Relaxed structures: CsCu3O2

In CsCu3O2, every O atom was replaced by S or Se. Each began in the structure of CsCu3O2, and the atoms and the lattice relaxed within its symmetry.

CsCu3O2 (P-3m1), relaxed in r2SCAN (VASP):
{"group": "P-3m1", "cell": {"a": 5.102, "c": 5.6}, "sites": [["Cs", "1a", 0, 0, 0], ["Cu", "3f", 0, 0.5, 0.5], ["O", "2d", "1/3", "2/3", 0.3022]]}

CsCu3O2 (P-3m1), relaxed in PBEsol (VASP):
{"group": "P-3m1", "cell": {"a": 5.07, "c": 5.518}, "sites": [["Cs", "1a", 0, 0, 0], ["Cu", "3f", 0, 0.5, 0.5], ["O", "2d", "1/3", "2/3", 0.2982]]}

CsCu3O2 (P-3m1), relaxed in vdW-DF3-opt2 (Quantum ESPRESSO):
{"group": "P-3m1", "cell": {"a": 5.102, "c": 5.383}, "sites": [["Cs", "1a", 0, 0, 0], ["Cu", "3f", 0, 0.5, 0.5], ["O", "2d", "1/3", "2/3", 0.292]]}

CsCu3O2 (P-3m1), relaxed in PBEsol+D3(BJ) (GPAW):
{"group": "P-3m1", "cell": {"a": 5.013, "c": 5.214}, "sites": [["Cs", "1a", 0, 0, 0], ["Cu", "3f", 0, 0.5, 0.5], ["O", "2d", "1/3", "2/3", 0.2794]]}

CsCu3S2 (P-3m1), relaxed in vdW-DF3-opt2 (Quantum ESPRESSO):
{"group": "P-3m1", "cell": {"a": 5.32, "c": 6.325}, "sites": [["Cs", "1a", 0, 0, 0], ["Cu", "3f", 0, 0.5, 0.5], ["S", "2d", "1/3", "2/3", 0.2581]]}

CsCu3S2 (P-3m1), relaxed in PBEsol+D3(BJ) (GPAW):
{"group": "P-3m1", "cell": {"a": 5.211, "c": 6.16}, "sites": [["Cs", "1a", 0, 0, 0], ["Cu", "3f", 0, 0.5, 0.5], ["S", "2d", "1/3", "2/3", 0.2496]]}

CsCu3Se2 (P-3m1), relaxed in PBEsol (VASP) (doubtful: two programs disagree under PBEsol):
{"group": "P-3m1", "cell": {"a": 5.277, "c": 7.11}, "sites": [["Cs", "1a", 0, 0, 0], ["Cu", "3f", 0, 0.5, 0.5], ["Se", "2d", "1/3", "2/3", 0.2609]]}

CsCu3Se2 (P-3m1), relaxed in vdW-DF3-opt2 (Quantum ESPRESSO):
{"group": "P-3m1", "cell": {"a": 5.342, "c": 6.854}, "sites": [["Cs", "1a", 0, 0, 0], ["Cu", "3f", 0, 0.5, 0.5], ["Se", "2d", "1/3", "2/3", 0.2517]]}

CsCu3Se2 (P-3m1), relaxed in PBEsol+D3(BJ) (GPAW):
{"group": "P-3m1", "cell": {"a": 5.217, "c": 6.693}, "sites": [["Cs", "1a", 0, 0, 0], ["Cu", "3f", 0, 0.5, 0.5], ["Se", "2d", "1/3", "2/3", 0.2444]]}
